Relaxed structures: BaTiO3

In BaTiO3, one Ti atom in 6 was replaced by V or Ni. All runs used one cell of 30 atoms, in which the atoms and the lattice relaxed.

V substituting for Ti in BaTiO3 (Amm2), 1 in 6, spin-polarized, relaxed in PBEsol (Quantum ESPRESSO):
30
Lattice="-3.9605 -0.0036 5.6459 -3.9605 0.0036 -5.6459 0 -8.4615 2.8283" pbc="T T T"
O -3.967 -5.643 -2.869
O -3.944 0.001 -2.854
Ba -3.954 -2.811 -2.813
Ti -5.941 -0.007 -2.774
O -5.941 -1.398 -1.471
O -1.98 -1.356 -1.527
Ba -3.962 -5.648 0.011
O -3.958 -2.815 -0.045
Ba -7.919 -0.002 0.001
Ba -3.963 -0.002 0.001
V -1.98 -8.454 0.074
Ti -5.941 -2.798 0.079
Ti -1.98 -2.845 0.07
O -1.98 -7.106 1.291
O -1.98 -4.216 1.347
O -1.98 -1.424 1.341
O -5.941 -7.059 1.356
O -5.941 -4.201 1.352
O -5.941 -1.402 1.362
O -3.954 -5.646 2.777
Ba -3.967 -2.814 2.833
O -3.977 -0.003 2.792
Ti -5.941 -5.662 2.885
Ti -1.98 -5.625 2.914
O -5.941 -7.047 4.184
O -1.98 -7.043 4.164
O -1.98 -4.258 4.173
O -5.941 -4.245 4.176
O -3.963 -2.818 5.601
Ba -3.959 -5.651 5.657
